Computed properties of Zr5Ti3Se8 (Cm)

Zr5Ti3Se8 was built from TiSe (Pnma) by replacing 62.5% of the Ti by Zr in an ordered pattern.

We optimised the atoms and lattice with plane-wave r2SCAN in VASP, keeping the symmetry. For comparison we relaxed it with PBEsol (Quantum ESPRESSO) and the machine-learned potential PET-MAD-S 1.6.

Computing times, on virtual CPUs of a shared Intel Xeon server
Method | k-points | One run
r2SCAN (VASP) | 5×5×5 | not given
r2SCAN (GPAW) | 5×5×5 | 16 min on 8 CPUs
PBEsol (Quantum ESPRESSO) | 5×5×5 | not given
TASK (VASP) | 5×5×5 | not given
PET-MAD-S 1.6 | n/a | under 1 s on 1 CPU
One run is the wall time to compute the 16-atom cell from scratch, at fixed geometry with those k-points, plus any analysis of its bands, orbitals and charges, which differs between methods.

The density of states is a broadened average over interpolated bands, and can be 20% or more from the value at the Fermi level itself.

The crystal is monoclinic (Cm). Its primitive cell in POSCAR format:
Zr5Ti3Se8
1.0
0 7.0682 0
0.0096 -3.5341 -6.4286
-6.8927 3.5341 0.0102
Ti Zr Se
3 5 8
Direct
0.0316 0.8108 0.9976
0.2764 0.3085 0.5035
0.7786 0.3085 0.5035
0.5258 0.797 0.9953
0.469 0.1988 0.0077
0.9722 0.1988 0.0077
0.2266 0.6955 0.4922
0.727 0.6988 0.4949
0.9459 0.4157 0.7739
0.4461 0.413 0.7708
0.5596 0.5749 0.2152
0.05 0.5749 0.2152
0.471 0.9209 0.7198
0.98 0.9209 0.7198
0.0197 0.08 0.2906
0.5205 0.0831 0.2921

Property | r2SCAN | PBEsol | PET-MAD-S 1.6
Formation energy (eV/atom) | −1.375 | −1.298 | −1.375
Volume per atom (Å³) | 19.57 | 18.76 | 19.65
Bulk modulus (GPa) | n/a | n/a | 100
Density of states within 0.4 eV of E_F (states/eV per atom) | 0.43 | 0.50 | n/a

It has no band gap in r2SCAN, and the states at the Fermi level are mainly Ti d and Zr d. The tight-binding model GFN1-xTB has no result, as it failed a test of convergence.

At 0 K, PET-MAD-S 1.6 finds no imaginary vibration at the zone centre.